Relaxed structures: YB6

In YB6, one Y atom in 8 was replaced by Ru or Sn. All runs used one cell of 56 atoms, in which the atoms and the lattice relaxed.

Ru substituting for Y in YB6 (Pm-3m), 1 in 8, relaxed in r2SCAN (doubtful: the cells may differ in a second way, such as a distortion that only some of them made, so their differences needn't come from the stated change):
56
Lattice="8.1919 -0.0227 0 -0.0227 8.2152 0 0 0 8.1843" pbc="T T T"
B 6.134 2.079 0.81
B 2.046 2.151 0.812
B 2.09 5.995 0.798
B 6.12 6.153 0.802
B 1.991 0.839 1.944
B 1.938 7.413 1.892
B 6.18 0.844 2.026
B 3.274 2.026 2.043
B 4.903 2.036 2.041
B 0.816 2.116 2.038
B 7.364 2.11 2.042
B 0.785 6.072 2.049
B 7.353 6.094 2.045
B 4.886 6.241 2.046
B 6.162 7.422 2.033
B 2.1 3.301 2.135
B 6.083 3.31 2.053
B 6.05 4.946 2.059
B 3.251 6.257 2.059
B 2.108 4.938 2.17
B 2.049 1.984 3.266
B 6.128 2.072 3.268
B 6.114 6.204 3.267
B 2.019 6.302 3.26
Y 8.14 0.156 4.081
Y 4.125 3.999 4.081
Y 0.06 4.233 4.081
Y 4.139 8.112 4.081
B 2.049 1.984 4.897
B 6.128 2.072 4.894
B 6.114 6.204 4.896
B 2.019 6.302 4.903
B 2.1 3.301 6.028
B 2.108 4.938 5.992
B 6.18 0.844 6.136
B 3.274 2.026 6.12
B 4.903 2.036 6.122
B 0.816 2.116 6.125
B 7.364 2.11 6.121
B 6.083 3.31 6.11
B 6.05 4.946 6.104
B 0.785 6.072 6.114
B 7.353 6.094 6.118
B 4.886 6.241 6.116
B 3.251 6.257 6.104
B 6.162 7.422 6.129
B 1.991 0.839 6.219
B 1.938 7.413 6.271
B 6.134 2.079 7.353
B 2.046 2.151 7.351
B 2.09 5.995 7.365
B 6.12 6.153 7.361
Y 4.095 0.154 8.174
Y 8.176 3.925 8.174
Y 4.062 4.186 8.174
Ru 0.173 6.808 8.174

Ru substituting for Y in YB6 (Pm-3m), 1 in 8, relaxed in PBEsol (doubtful: the cells may differ in a second way, such as a distortion that only some of them made, so their differences needn't come from the stated change):
56
Lattice="8.1587 -0.0239 0 -0.0239 8.193 0 0 0 8.1534" pbc="T T T"
B 6.105 2.081 0.806
B 2.033 2.18 0.808
B 2.08 5.946 0.796
B 6.098 6.111 0.797
B 1.88 7.396 1.836
B 1.946 0.844 1.908
B 6.183 0.835 2.008
B 3.256 1.994 2.033
B 4.879 1.995 2.031
B 0.808 2.149 2.034
B 7.33 2.133 2.039
B 0.786 6.015 2.036
B 7.326 6.03 2.04
B 3.235 6.291 2.041
B 4.871 6.261 2.027
B 6.183 7.397 2.008
B 2.119 3.301 2.149
B 6.025 3.299 2.054
B 5.988 4.93 2.067
B 2.143 4.939 2.2
B 2.005 6.332 3.243
B 2.039 1.96 3.253
B 6.098 2.049 3.256
B 6.095 6.198 3.252
Y 8.093 0.219 4.066
Y 4.108 3.842 4.066
Y 0.164 4.21 4.066
Y 4.184 8.124 4.066
B 2.039 1.96 4.879
B 6.098 2.049 4.876
B 6.095 6.198 4.88
B 2.005 6.332 4.889
B 2.143 4.939 5.932
B 2.119 3.301 5.983
B 6.183 0.835 6.124
B 3.256 1.994 6.099
B 4.879 1.995 6.101
B 0.808 2.149 6.098
B 7.33 2.133 6.093
B 6.025 3.299 6.078
B 5.988 4.93 6.065
B 0.786 6.015 6.096
B 7.326 6.03 6.092
B 3.235 6.291 6.091
B 4.871 6.261 6.105
B 6.183 7.397 6.124
B 1.946 0.844 6.224
B 1.88 7.396 6.296
B 6.105 2.081 7.326
B 2.033 2.18 7.324
B 2.08 5.946 7.336
B 6.098 6.111 7.335
Y 4.026 0.2 8.143
Y 8.081 3.883 8.143
Y 4.059 4.159 8.143
Ru 0.163 6.763 8.143

Ru substituting for Y in YB6 (Pm-3m), 1 in 8, relaxed in r2SCAN+SOC (doubtful: the cells may differ in a second way, such as a distortion that only some of them made, so their differences needn't come from the stated change):
56
Lattice="8.192 -0.0227 0 -0.0228 8.215 0 0 0 8.1843" pbc="T T T"
B 6.134 2.079 0.81
B 2.046 2.15 0.812
B 2.09 5.995 0.798
B 6.119 6.154 0.802
B 1.992 0.839 1.944
B 1.938 7.412 1.892
B 6.179 0.844 2.027
B 3.274 2.026 2.043
B 4.903 2.036 2.041
B 0.816 2.116 2.038
B 7.364 2.109 2.042
B 0.785 6.072 2.049
B 7.353 6.095 2.045
B 4.886 6.241 2.047
B 6.162 7.422 2.034
B 2.1 3.3 2.135
B 6.084 3.311 2.052
B 6.051 4.946 2.058
B 3.251 6.256 2.059
B 2.107 4.937 2.17
B 2.048 1.984 3.266
B 6.129 2.073 3.268
B 6.114 6.203 3.267
B 2.019 6.301 3.26
Y 8.141 0.155 4.081
Y 4.125 4.002 4.081
Y 0.056 4.232 4.081
Y 4.139 8.111 4.081
B 2.048 1.984 4.897
B 6.129 2.073 4.894
B 6.114 6.203 4.896
B 2.019 6.301 4.903
B 2.1 3.3 6.028
B 2.107 4.937 5.993
B 6.179 0.844 6.136
B 3.274 2.026 6.119
B 4.903 2.036 6.122
B 0.816 2.116 6.125
B 7.364 2.109 6.121
B 6.084 3.311 6.111
B 6.051 4.946 6.105
B 0.785 6.072 6.114
B 7.353 6.095 6.118
B 4.886 6.241 6.116
B 3.251 6.256 6.103
B 6.162 7.422 6.129
B 1.992 0.839 6.219
B 1.938 7.412 6.271
B 6.134 2.079 7.353
B 2.046 2.15 7.351
B 2.09 5.995 7.364
B 6.119 6.154 7.361
Y 4.095 0.153 8.174
Y 8.177 3.925 8.174
Y 4.063 4.184 8.174
Ru 0.176 6.81 8.174

Ru substituting for Y in YB6 (Pm-3m), 1 in 8, relaxed in HSE06 (doubtful: the cells may differ in a second way, such as a distortion that only some of them made, so their differences needn't come from the stated change):
56
Lattice="8.1672 -0.0094 0 -0.0093 8.2048 0 0 0 8.1636" pbc="T T T"
B 6.118 2.117 0.808
B 2.047 2.155 0.81
B 2.081 6.003 0.797
B 6.108 6.097 0.8
B 1.972 0.846 1.938
B 1.919 7.409 1.884
B 6.187 0.851 1.988
B 3.269 2.015 2.038
B 4.895 2.023 2.038
B 0.819 2.136 2.033
B 7.346 2.135 2.036
B 3.249 6.281 2.038
B 4.891 6.272 2.029
B 6.197 7.418 1.977
B 2.113 3.306 2.125
B 6.052 3.314 2.08
B 6.017 4.951 2.097
B 0.796 6.047 2.051
B 7.343 6.057 2.057
B 2.133 4.947 2.162
B 2.028 6.306 3.247
B 2.046 1.992 3.257
B 6.118 2.043 3.259
B 6.108 6.247 3.253
Y 8.139 0.207 4.071
Y 4.098 3.873 4.071
Y 0.083 4.148 4.071
Y 4.111 8.198 4.071
B 2.046 1.992 4.885
B 6.118 2.043 4.883
B 6.108 6.247 4.889
B 2.028 6.306 4.895
B 2.113 3.306 6.017
B 2.133 4.947 5.98
B 6.017 4.951 6.046
B 3.269 2.015 6.104
B 4.895 2.023 6.105
B 0.819 2.136 6.109
B 7.346 2.135 6.106
B 6.052 3.314 6.062
B 0.796 6.047 6.091
B 7.343 6.057 6.085
B 3.249 6.281 6.104
B 4.891 6.272 6.113
B 1.972 0.846 6.204
B 6.187 0.851 6.154
B 6.197 7.418 6.165
B 1.919 7.409 6.258
B 6.118 2.117 7.334
B 2.047 2.155 7.333
B 2.081 6.003 7.345
B 6.108 6.097 7.342
Y 4.1 0.215 8.153
Y 8.153 3.947 8.153
Y 4.058 4.139 8.153
Ru 0.104 6.801 8.153

Sn substituting for Y in YB6 (Pm-3m), 1 in 8, relaxed in r2SCAN:
{"group": "Pm-3m", "cell": {"a": 8.203}, "sites": [["B", "24m", 0.1001, 0.251, 0.251], ["B", "24m", 0.2505, 0.2505, 0.4008], ["Sn", "1a", 0, 0, 0], ["Y", "1b", 0.5, 0.5, 0.5], ["Y", "3c", 0, 0.5, 0.5], ["Y", "3d", 0, 0, 0.5]]}

Sn substituting for Y in YB6 (Pm-3m), 1 in 8, relaxed in PBEsol:
{"group": "Pm-3m", "cell": {"a": 8.175}, "sites": [["B", "24m", 0.1, 0.251, 0.251], ["B", "24m", 0.2505, 0.2505, 0.4009], ["Sn", "1a", 0, 0, 0], ["Y", "1b", 0.5, 0.5, 0.5], ["Y", "3c", 0, 0.5, 0.5], ["Y", "3d", 0, 0, 0.5]]}

Sn substituting for Y in YB6 (Pm-3m), 1 in 8, relaxed in r2SCAN+SOC:
{"group": "Pm-3m", "cell": {"a": 8.203}, "sites": [["B", "24m", 0.1001, 0.251, 0.251], ["B", "24m", 0.2505, 0.2505, 0.4008], ["Sn", "1a", 0, 0, 0], ["Y", "1b", 0.5, 0.5, 0.5], ["Y", "3c", 0, 0.5, 0.5], ["Y", "3d", 0, 0, 0.5]]}

Sn substituting for Y in YB6 (Pm-3m), 1 in 8, relaxed in HSE06:
{"group": "Pm-3m", "cell": {"a": 8.188}, "sites": [["B", "24m", 0.1002, 0.2509, 0.2509], ["B", "24m", 0.2505, 0.2505, 0.4006], ["Sn", "1a", 0, 0, 0], ["Y", "1b", 0.5, 0.5, 0.5], ["Y", "3c", 0, 0.5, 0.5], ["Y", "3d", 0, 0, 0.5]]}

Sn substituting for Y in YB6 (Pm-3m), 1 in 8, relaxed in HISS:
{"group": "Pm-3m", "cell": {"a": 8.159}, "sites": [["B", "24m", 0.1004, 0.251, 0.251], ["B", "24m", 0.2505, 0.2505, 0.4005], ["Sn", "1a", 0, 0, 0], ["Y", "1b", 0.5, 0.5, 0.5], ["Y", "3c", 0, 0.5, 0.5], ["Y", "3d", 0, 0, 0.5]]}
